Relaxed structures: NbMo2Pt2Al6

In NbMo2Pt2Al6, every Al atom was replaced by Si, Ga or Ge. Each began in the structure of NbMo2Pt2Al6, and the atoms and the lattice relaxed within its symmetry.

NbMo2Pt2Al6 (Cm), unstable to distortion according to a learned potential, relaxed in PBEsol:
{"group": "Cm", "cell": {"a": 9.179, "b": 3.768, "c": 10.103, "beta": 106.65}, "sites": [["Al", "2a", 0.1629, 0.5, 0.4439], ["Al", "2a", 0.2143, 0.5, 0.0983], ["Al", "2a", 0.2437, 0, 0.9039], ["Al", "2a", 0.3185, 0.5, 0.7261], ["Al", "2a", 0.3685, 0, 0.5476], ["Al", "2a", 0.4527, 0, 0.1904], ["Mo", "2a", 0.0924, 0, 0.6169], ["Mo", "2a", 0.4378, 0.5, 0.3738], ["Nb", "2a", 0.4792, 0.5, 0.009], ["Pt", "2a", 0.0295, 0.5, 0.8134], ["Pt", "2a", 0.2003, 0, 0.2767]]}

NbMo2Pt2Al6 (Cm), unstable to distortion according to a learned potential, relaxed in HSE06 (doubtful: this method may have relaxed the cell to another structure than the given one):
{"group": "Cm", "cell": {"a": 9.206, "b": 3.924, "c": 10.196, "beta": 113.73}, "sites": [["Al", "2a", 0.1766, 0.5, 0.1022], ["Al", "2a", 0.1769, 0.5, 0.4375], ["Al", "2a", 0.2006, 0, 0.9262], ["Al", "2a", 0.3692, 0.5, 0.706], ["Al", "2a", 0.402, 0, 0.5388], ["Al", "2a", 0.4277, 0, 0.1907], ["Mo", "2a", 0.151, 0, 0.638], ["Mo", "2a", 0.4514, 0.5, 0.385], ["Nb", "2a", 0.4195, 0.5, 0.9921], ["Pt", "2a", 0.0381, 0.5, 0.8175], ["Pt", "2a", 0.1872, 0, 0.2661]]}

NbMo2Pt2Si6 (Cm), relaxed in PBEsol:
{"group": "Cm", "cell": {"a": 8.857, "b": 3.299, "c": 11.076, "beta": 104.17}, "sites": [["Mo", "2a", 0.1489, 0, 0.6206], ["Mo", "2a", 0.447, 0.5, 0.3899], ["Nb", "2a", 0.4658, 0.5, 0.0028], ["Pt", "2a", 0.1817, 0, 0.2478], ["Pt", "2a", 0.4996, 0, 0.775], ["Si", "2a", 0.1824, 0.5, 0.4443], ["Si", "2a", 0.2083, 0.5, 0.0862], ["Si", "2a", 0.2168, 0, 0.9131], ["Si", "2a", 0.2977, 0.5, 0.7733], ["Si", "2a", 0.4034, 0, 0.5501], ["Si", "2a", 0.4484, 0, 0.197]]}

NbMo2Pt2Si6 (Cm), relaxed in HSE06:
{"group": "Cm", "cell": {"a": 8.803, "b": 3.31, "c": 11.136, "beta": 104.04}, "sites": [["Mo", "2a", 0.147, 0, 0.619], ["Mo", "2a", 0.4484, 0.5, 0.3923], ["Nb", "2a", 0.4656, 0.5, 0.0016], ["Pt", "2a", 0.1819, 0, 0.2459], ["Pt", "2a", 0.4982, 0, 0.7736], ["Si", "2a", 0.182, 0.5, 0.4445], ["Si", "2a", 0.2081, 0.5, 0.0861], ["Si", "2a", 0.2212, 0, 0.9175], ["Si", "2a", 0.2951, 0.5, 0.772], ["Si", "2a", 0.4027, 0, 0.5497], ["Si", "2a", 0.4498, 0, 0.1979]]}

NbMo2Pt2Ga6 (Cm), unstable to distortion according to a learned potential, relaxed in PBEsol:
{"group": "Cm", "cell": {"a": 9.786, "b": 2.974, "c": 11.905, "beta": 104.84}, "sites": [["Ga", "2a", 0.1818, 0.5, 0.432], ["Ga", "2a", 0.2163, 0.5, 0.091], ["Ga", "2a", 0.2169, 0, 0.9137], ["Ga", "2a", 0.305, 0.5, 0.7571], ["Ga", "2a", 0.3776, 0, 0.5677], ["Ga", "2a", 0.4557, 0, 0.2001], ["Mo", "2a", 0.1156, 0, 0.6033], ["Mo", "2a", 0.4467, 0.5, 0.401], ["Nb", "2a", 0.4675, 0.5, 0.9977], ["Pt", "2a", 0.0247, 0.5, 0.7788], ["Pt", "2a", 0.1923, 0, 0.2577]]}

NbMo2Pt2Ga6 (Cm), unstable to distortion according to a learned potential, relaxed in HSE06:
{"group": "Cm", "cell": {"a": 9.786, "b": 2.996, "c": 12.013, "beta": 104.93}, "sites": [["Ga", "2a", 0.1867, 0.5, 0.4303], ["Ga", "2a", 0.2121, 0, 0.9134], ["Ga", "2a", 0.2152, 0.5, 0.0926], ["Ga", "2a", 0.3046, 0.5, 0.757], ["Ga", "2a", 0.3803, 0, 0.5677], ["Ga", "2a", 0.4551, 0, 0.2012], ["Mo", "2a", 0.1165, 0, 0.6013], ["Mo", "2a", 0.4521, 0.5, 0.4042], ["Nb", "2a", 0.4642, 0.5, 0.9977], ["Pt", "2a", 0.0237, 0.5, 0.7779], ["Pt", "2a", 0.1895, 0, 0.2566]]}

NbMo2Pt2Ge6 (Cm), relaxed in PBEsol:
{"group": "Cm", "cell": {"a": 9.158, "b": 3.4, "c": 11.363, "beta": 104.24}, "sites": [["Ge", "2a", 0.1789, 0.5, 0.4386], ["Ge", "2a", 0.2009, 0.5, 0.0884], ["Ge", "2a", 0.2155, 0, 0.914], ["Ge", "2a", 0.3065, 0.5, 0.7657], ["Ge", "2a", 0.4064, 0, 0.554], ["Ge", "2a", 0.4437, 0, 0.1988], ["Mo", "2a", 0.1453, 0, 0.6157], ["Mo", "2a", 0.4487, 0.5, 0.393], ["Nb", "2a", 0.4636, 0.5, 0.0017], ["Pt", "2a", 0.0122, 0.5, 0.7782], ["Pt", "2a", 0.1782, 0, 0.2519]]}

NbMo2Pt2Ga6 (Cm), held on the lattice of NbMo2Pt2Al6, relaxed in r2SCAN:
{"group": "Cm", "cell": {"a": 9.258, "b": 3.768, "c": 10.101, "beta": 106.33}, "sites": [["Ga", "2a", 0.169, 0.5, 0.4452], ["Ga", "2a", 0.2243, 0.5, 0.0912], ["Ga", "2a", 0.2449, 0, 0.9173], ["Ga", "2a", 0.2958, 0.5, 0.7414], ["Ga", "2a", 0.3659, 0, 0.5387], ["Ga", "2a", 0.4685, 0, 0.1934], ["Mo", "2a", 0.0983, 0, 0.6173], ["Mo", "2a", 0.445, 0.5, 0.374], ["Nb", "2a", 0.4938, 0.5, 0.0139], ["Pt", "2a", 0.2122, 0, 0.2765], ["Pt", "2a", 0.4822, 0, 0.7911]]}

NbMo2Pt2Ga6 (Cm), held on the lattice of NbMo2Pt2Al6, relaxed in PBEsol:
{"group": "Cm", "cell": {"a": 9.179, "b": 3.768, "c": 10.104, "beta": 106.66}, "sites": [["Ga", "2a", 0.1711, 0.5, 0.4436], ["Ga", "2a", 0.2066, 0.5, 0.0929], ["Ga", "2a", 0.2319, 0, 0.911], ["Ga", "2a", 0.315, 0.5, 0.7324], ["Ga", "2a", 0.3734, 0, 0.5455], ["Ga", "2a", 0.4592, 0, 0.1942], ["Mo", "2a", 0.1027, 0, 0.6155], ["Mo", "2a", 0.4442, 0.5, 0.3751], ["Nb", "2a", 0.4691, 0.5, 0.0106], ["Pt", "2a", 0.0202, 0.5, 0.8044], ["Pt", "2a", 0.2066, 0, 0.2746]]}

NbMo2Pt2Ga6 (Cm), held on the lattice of NbMo2Pt2Al6, relaxed in HSE06 (doubtful: this method may have relaxed the cell to another structure than the given one):
{"group": "Cm", "cell": {"a": 9.207, "b": 3.922, "c": 10.196, "beta": 113.71}, "sites": [["Ga", "2a", 0.1758, 0.5, 0.0971], ["Ga", "2a", 0.1802, 0.5, 0.4417], ["Ga", "2a", 0.2063, 0, 0.9214], ["Ga", "2a", 0.3483, 0.5, 0.7176], ["Ga", "2a", 0.4027, 0, 0.5396], ["Ga", "2a", 0.4372, 0, 0.1921], ["Mo", "2a", 0.1409, 0, 0.6284], ["Mo", "2a", 0.4517, 0.5, 0.378], ["Nb", "2a", 0.4242, 0.5, 0.9998], ["Pt", "2a", 0.0341, 0.5, 0.8119], ["Pt", "2a", 0.1985, 0, 0.2726]]}
